Computed properties of ZrSnGe2O8 (Cmmm)

ZrSnGe2O8 was built from HfSnGe2O8 (Cmmm; itself made from SnO2 by substitution) by replacing Hf by Zr.

The geometry is from PBEsol (VASP, 520 eV cutoff) under symmetry constraints. Single-point runs followed with the hybrid HSE06 (VASP). Values from the machine-learned potential SevenNet-0 and SCAN (VASP) follow a separate relaxation.

Computing times, on virtual CPUs of a shared server
Method | k-points | One run
PBEsol (VASP) | 6×6×4 | 3 min on 1 CPU
SCAN (VASP) | 6×6×4 | 4.3 min on 2 CPUs
HSE06 (VASP) | 3×3×2 | 4.7 min on 4 CPUs
SevenNet-0 | n/a | under 1 s on 1 CPU
One run is the wall time to compute the 12-atom cell from scratch, at fixed geometry with those k-points, plus any analysis of its bands, orbitals and charges, which differs between methods.

data_ZrSnGe2O8
_symmetry_space_group_name_H-M 'Cmmm'
_symmetry_Int_Tables_number 65
_cell_length_a 6.51
_cell_length_b 6.617
_cell_length_c 6.115
_cell_angle_alpha 90
_cell_angle_beta 90
_cell_angle_gamma 90
loop_
_atom_site_label
_atom_site_fract_x
_atom_site_fract_y
_atom_site_fract_z
O1 0 0.1846 0
O2 0.2891 0 0.2496
O3 0 0.1826 0.5
Ge1 0 0 0.2493
Sn1 0 0.5 0
Zr1 0 0.5 0.5

Zr has 6 O at 2.06 to 2.10 Å; Sn has 6 O at 2.05 to 2.09 Å; Ge has 6 O at 1.88 to 1.95 Å.

Property | Method and value
Band gap (eV) | PBEsol gives 1.78, HSE06 gives 3.62, SCAN gives 2.40
Formation energy (eV/atom) | PBEsol gives −2.134, SevenNet-0 gives −2.017, SCAN gives −2.276
Volume per atom (Å³) | PBEsol gives 10.97, SevenNet-0 gives 11.32, SCAN gives 10.93
Mean static permittivity | PBEsol gives 18.0
Bulk modulus (GPa) | PBEsol gives 214, SevenNet-0 gives 195
Harmonic-mean electron mass (m_e) | PBEsol gives 0.303, SCAN gives 0.321
Harmonic-mean hole mass (m_e) | PBEsol gives 1.54, SCAN gives 1.56
Mean electronic permittivity | PBEsol gives 4.73

In PBEsol the gap is direct; the valence edge is mainly O p.

At 0 K, PBEsol finds no imaginary vibration at the zone centre.